Tetragonal Nb4Ni3PtSi8 from first principles

This crystal was modelled from NbNiSi2 (P4/nmm) by replacing 25% of the Ni by Pt in an ordered pattern.

Method
We optimised the atoms and lattice with plane-wave r2SCAN in VASP, keeping the symmetry. For comparison we relaxed it with PBEsol (GPAW) and the machine-learned potential PET-OMat-S.

Computing times, on virtual CPUs of a shared AMD EPYC server
Method | k-points | One run
r2SCAN (VASP) | 6×6×6 | not given
PBEsol (GPAW) | 6×6×6 | 6.8 min on 8 CPUs
PET-OMat-S | n/a | under 1 s on 1 CPU
One run is the wall time to compute the 16-atom cell from scratch, at fixed geometry with those k-points, plus any analysis of its bands, orbitals and charges, which differs between methods.

The properties listed below are for a state with no moment on Ni. The density of states is a broadened average over interpolated bands, and can be 20% or more from the value at the Fermi level itself.

Structure
data_Nb4Ni3PtSi8
_symmetry_space_group_name_H-M 'I-42m'
_symmetry_Int_Tables_number 121
_cell_length_a 5.062
_cell_length_b 5.062
_cell_length_c 17.606
_cell_angle_alpha 90
_cell_angle_beta 90
_cell_angle_gamma 90
loop_
_atom_site_label
_atom_site_fract_x
_atom_site_fract_y
_atom_site_fract_z
Si1 0 0 0.2498
Si2 0 0.5 0.25
Si3 0.2597 0.2597 0.0865
Pt1 0 0 0
Ni1 0 0 0.5
Ni2 0 0.5 0
Nb1 0.2508 0.2508 0.3624

Stability
At 0 K, PET-OMat-S finds no imaginary vibration in a supercell of 64 atoms. Its r2SCAN energy of mixing from NbNiSi2 and NbPtSi2 in the P4/nmm structure is −3 meV/atom.

Properties
Property | Method and value
Formation energy (eV/atom) | r2SCAN gives −0.577, PBEsol gives −0.644, PET-OMat-S gives −0.555
Volume per atom (Å³) | r2SCAN gives 14.10, PBEsol gives 13.93, PET-OMat-S gives 14.38
Bulk modulus (GPa) | PET-OMat-S gives 163
Density of states within 0.4 eV of E_F (states/eV per atom) | r2SCAN gives 0.53, PBEsol gives 0.55

It has no band gap in r2SCAN, and the states at the Fermi level are mainly Ni d and Nb d.